Orthorhombic Ni3Rh3Ga2 from first principles

This crystal was built from Rh3Ga (I4/mmm) by replacing 50% of the Rh by Ni in an ordered pattern.

The geometry is from r2SCAN (500 eV cutoff) under symmetry constraints. Values from the hybrid HSE06 and PBEsol follow a separate relaxation.

Computing times, on virtual CPUs of a shared AMD EPYC server
Method | k-points | One run
r2SCAN | 9×9×7 | 3.6 min on 1 CPU
PBEsol | 9×9×7 | 2.5 min on 1 CPU
r2SCAN+rVV10 | 9×9×7 | 2.2 min on 1 CPU
HSEsol | 7×7×6 | 2.2 min on 8 CPUs
HSE06 | 7×7×6 | 2.6 min on 8 CPUs
One run is the wall time to compute the 8-atom cell from scratch, at fixed geometry with those k-points, plus any analysis of its bands, orbitals and charges, which differs between methods.

r2SCAN tends to overstate a metal's moments. HSE06 tends to make a metal's bands too wide and its moments too large, so a GGA is often nearer to measurement. The density of states is a broadened average over interpolated bands, and can be 20% or more from the value at the Fermi level itself. The spins were started parallel, and another order may lie lower.

data_Ni3Rh3Ga2
_symmetry_space_group_name_H-M 'C222'
_symmetry_Int_Tables_number 21
_cell_length_a 5.225
_cell_length_b 7.385
_cell_length_c 5.231
_cell_angle_alpha 90
_cell_angle_beta 90
_cell_angle_gamma 90
loop_
_atom_site_label
_atom_site_fract_x
_atom_site_fract_y
_atom_site_fract_z
Ga1 0.25 0.25 0.2458
Rh1 0.25 0.25 0.7345
Ni1 0 0.5 0
Ni2 0 0 0.5
Ni3 0 0.5 0.5
Rh2 0 0 0

Property | r2SCAN | HSE06 | PBEsol
Formation energy (eV/atom) | −0.269 | n/a | −0.266
Spin moment per atom (μB) | 0.36 | 0.51 | 0.20
Volume per atom (Å³) | 12.61 | n/a | 12.43
Bulk modulus (GPa) | n/a | n/a | 222
Density of states within 0.4 eV of E_F (states/eV per atom) | 0.78 | 0.36 | 1.06
Shear modulus (GPa) | n/a | n/a | 69

It has no band gap in r2SCAN, and the states at the Fermi level are mainly Rh d and Ni d. It has none in HSEsol or HSE06 either.

At 0 K, r2SCAN finds no imaginary vibration at the zone centre, though the machine-learned potential SevenNet-l3i5 finds it unstable against strain. Its r2SCAN energy of mixing from Rh3Ga and Ni3Ga in the I4/mmm structure is +30 meV/atom.